Crystal record: Ta3Ge2 (P4/mbm)

The starting structure is a calculated one from the Open Quantum Materials Database.

We optimised the atoms and lattice with plane-wave r2SCAN in our DFT code, keeping the symmetry. We then ran the hybrid HSE06 (our DFT code) on the result. For comparison we relaxed it with PBEsol (our DFT code) and the machine-learned potential PET-MAD-S 1.6.

Computing times, on virtual CPUs of a shared AMD EPYC server
Method | k-points | One run
r2SCAN (our DFT code) | 5×5×9 | 38 s on 1 CPU
r2SCAN (VASP) | 5×5×9 | not given
PBEsol (our DFT code) | 5×5×9 | 25 s on 1 CPU
r2SCAN+SOC (our DFT code) | 5×5×9 | 58 s on 2 CPUs
HSE03 (our DFT code) | 5×5×9 | 59 s on 6 CPUs
HSE06 (our DFT code) | 5×5×9 | 54 s on 6 CPUs
PET-MAD-S 1.6 | n/a | under 1 s on 1 CPU
One run is the wall time to compute the 10-atom cell from scratch, at fixed geometry with those k-points, plus any analysis of its bands, orbitals and charges, which differs between methods.

HSE06 tends to make a metal's bands too wide and its moments too large, so a GGA is often nearer to measurement. The density of states is a broadened average over interpolated bands, and can be 20% or more from the value at the Fermi level itself.

The crystal is tetragonal (P4/mbm). Its primitive cell in POSCAR format:
Ta3Ge2
1.0
6.8213 0 0
0 6.8213 0
0 0 3.54
Ge Ta
4 6
Direct
0.3656 0.8656 0
0.6344 0.1344 0
0.1344 0.3656 0
0.8656 0.6344 0
0 0 0
0.5 0.5 0
0.1658 0.6658 0.5
0.8342 0.3342 0.5
0.3342 0.1658 0.5
0.6658 0.8342 0.5

Method | Formation energy (eV/atom) | Volume per atom (Å³) | Bulk modulus (GPa) | Density of states at E_F (states/eV per atom)
r2SCAN | −0.321 | 16.47 | n/a | 0.50
HSE06 | n/a | n/a | n/a | 0.43
PBEsol | −0.348 | 16.25 | 206 | 0.55
PET-MAD-S 1.6 | −0.338 | 16.41 | 176 | n/a

It has no band gap in r2SCAN, and the states at the Fermi level are mainly Ta d. It has none in HSE03 or HSE06 either.

At 0 K, PBEsol finds no imaginary vibration at the zone centre.